Relaxed structures: CdSnSeTe

One point defect at a time was put into CdSnSeTe: Sn-on-Se antisite; Sn-on-Te antisite; Se interstitial. The perfect cell has 28 atoms. Its lattice was held, and the atoms relaxed.

CdSnSeTe (R3m), relaxed in PBE (VASP):
{"group": "R3m", "cell": {"a": 4.325, "c": 20.891}, "sites": [["Cd", "3a", 0, 0, 0.9929], ["Se", "3a", 0, 0, 0.2558], ["Sn", "3a", 0, 0, 0.5047], ["Te", "3a", 0, 0, 0.7466]]}

A neutral Sn-on-Se antisite in CdSnSeTe (R3m), 28-atom cell, relaxed in PBE (VASP):
{"group": "R3", "cell": {"a": 11.443, "c": 20.891}, "sites": [["Cd", "3a", 0, 0, 0.9937], ["Cd", "9b", 0.0474, 0.807, 0.6612], ["Cd", "9b", 0.131, 0.416, 0.9924], ["Se", "9b", 0.0377, 0.8042, 0.9193], ["Se", "9b", 0.1536, 0.4337, 0.2511], ["Sn", "3a", 0, 0, 0.2694], ["Sn", "3a", 0, 0, 0.5048], ["Sn", "9b", 0.0486, 0.8092, 0.1739], ["Sn", "9b", 0.1456, 0.4271, 0.5036], ["Te", "3a", 0, 0, 0.7451], ["Te", "9b", 0.0423, 0.7989, 0.4171], ["Te", "9b", 0.141, 0.4299, 0.7438]]}

A neutral Sn-on-Te antisite in CdSnSeTe (R3m), 28-atom cell, relaxed in PBE (VASP):
{"group": "R3", "cell": {"a": 11.443, "c": 20.891}, "sites": [["Cd", "3a", 0, 0, 0.8489], ["Cd", "9b", 0.0495, 0.8073, 0.5201], ["Cd", "9b", 0.1427, 0.4247, 0.8495], ["Se", "3a", 0, 0, 0.1168], ["Se", "9b", 0.0396, 0.8037, 0.782], ["Se", "9b", 0.1174, 0.4166, 0.1067], ["Sn", "3a", 0, 0, 0.3635], ["Sn", "3a", 0, 0, 0.5889], ["Sn", "9b", 0.0516, 0.8118, 0.0301], ["Sn", "9b", 0.1465, 0.4343, 0.3576], ["Te", "9b", 0.0493, 0.8158, 0.2751], ["Te", "9b", 0.1413, 0.433, 0.6062]]}

A neutral Se interstitial in CdSnSeTe (R3m), 28-atom cell, relaxed in PBE (VASP):
29
Lattice="6.4873 -1.2485 -6.9637 -4.3249 -4.9939 -6.9637 -2.1624 6.2424 -6.9637" pbc="T T T"
Se -0.013 0.021 -15.437
Se -4.315 0.4 -15.433
Cd 1.633 1.694 -14.201
Cd 2.087 -6.07 -14.078
Cd 0.02 -2.37 -14.004
Cd -2.126 1.37 -13.972
Te 2.27 -1.414 -12.254
Te -0.128 -4.827 -12.156
Te -2.127 -1.081 -12.205
Te -4.2 2.598 -11.986
Te 0.002 2.59 -12.029
Se 4.241 3.425 -12.003
Sn 4.362 0.066 -10.54
Sn 2.125 -3.677 -10.347
Sn -2.218 -3.598 -10.301
Sn 0.247 0.017 -10.289
Sn 2.083 3.981 -10.331
Sn -4.315 0.063 -10.242
Sn -2.214 3.847 -10.081
Se -1.977 0.721 -8.74
Se 4.245 -2.175 -8.62
Se 2.19 1.293 -8.568
Se -4.444 -2.483 -8.506
Se 0.108 -2.483 -8.412
Cd 0.529 2.956 -7.318
Cd -2.177 -1.451 -7.091
Cd 2.107 -1.095 -7.055
Te -2.148 2.477 -6.593
Te 0.088 -0.115 -5.03
